Crystal record: In4GeSb2Se (I-42m)

This crystal was derived from Ga4GeSb2Se (I-42m) by replacing Ga by In.

We optimised the atoms and lattice with plane-wave r2SCAN in our DFT code, keeping the symmetry. For comparison we relaxed it with the hybrid HSE06 (our DFT code) and PBEsol (our DFT code).

Computing times, on virtual CPUs of a shared AMD EPYC server
Method | k-points | One run
r2SCAN (our DFT code) | 6×6×6 | 1.8 min on 1 CPU
PBEsol (our DFT code) | 6×6×6 | 73 s on 1 CPU
TPSS (VASP) | 6×6×6 | not given
HSE06 (our DFT code) | 3×3×3 | 1.8 min on 1 CPU
PBE0 (VASP) | 3×3×3 | not given
One run is the wall time to compute the 8-atom cell from scratch, at fixed geometry with those k-points, plus any analysis of its bands, orbitals and charges, which differs between methods. Semilocal runs correct the energies, forces and stresses of HSE06 (our DFT code) and PBE0 (VASP) for a coarse k-mesh, and a single run's time leaves them out.

Spin-orbit coupling is left out of the properties listed below, though the crystal holds Sb. The HSE06 k-mesh is coarse, which can put its gap about 0.1 eV off.

The crystal is tetragonal (I-42m). Its primitive cell in JSON:
{"lattice_angstrom": [[-3.1858, 3.1858, 6.3978], [3.1858, -3.1858, 6.3978], [3.1858, 3.1858, -6.3978]], "species": ["In", "In", "In", "In", "Ge", "Se", "Sb", "Sb"], "fractional": [[0.8795, 0.3575, 0.0], [0.6425, 0.6425, 0.522], [0.3575, 0.8795, 0.0], [0.1205, 0.1205, 0.478], [0.0, 0.0, 0.0], [0.5, 0.5, 0.0], [0.25, 0.75, 0.5], [0.75, 0.25, 0.5]]}

Property | r2SCAN | HSE06 | PBEsol
Band gap (eV) | 0.00 | 0.22 | 0.00
Formation energy (eV/atom) | −0.273 | −0.244 | −0.116
Volume per atom (Å³) | 32.47 | 32.35 | 31.96
Bulk modulus (GPa) | 45 | n/a | 44
Shear modulus (GPa) | 22 | n/a | 20
Debye temperature from elasticity (K) | 208 | n/a | 198

It has no band gap in r2SCAN. PBE0 typically makes a semiconductor's gap 0.5 eV too wide. The hybrid PBE0 in the program VASP disagrees on the band gap, giving 0.76 eV. VdW-DF2 in the program VASP disagrees on the volume per atom, giving 37.14 Å³.

At 0 K, PBEsol finds no imaginary vibration at the zone centre.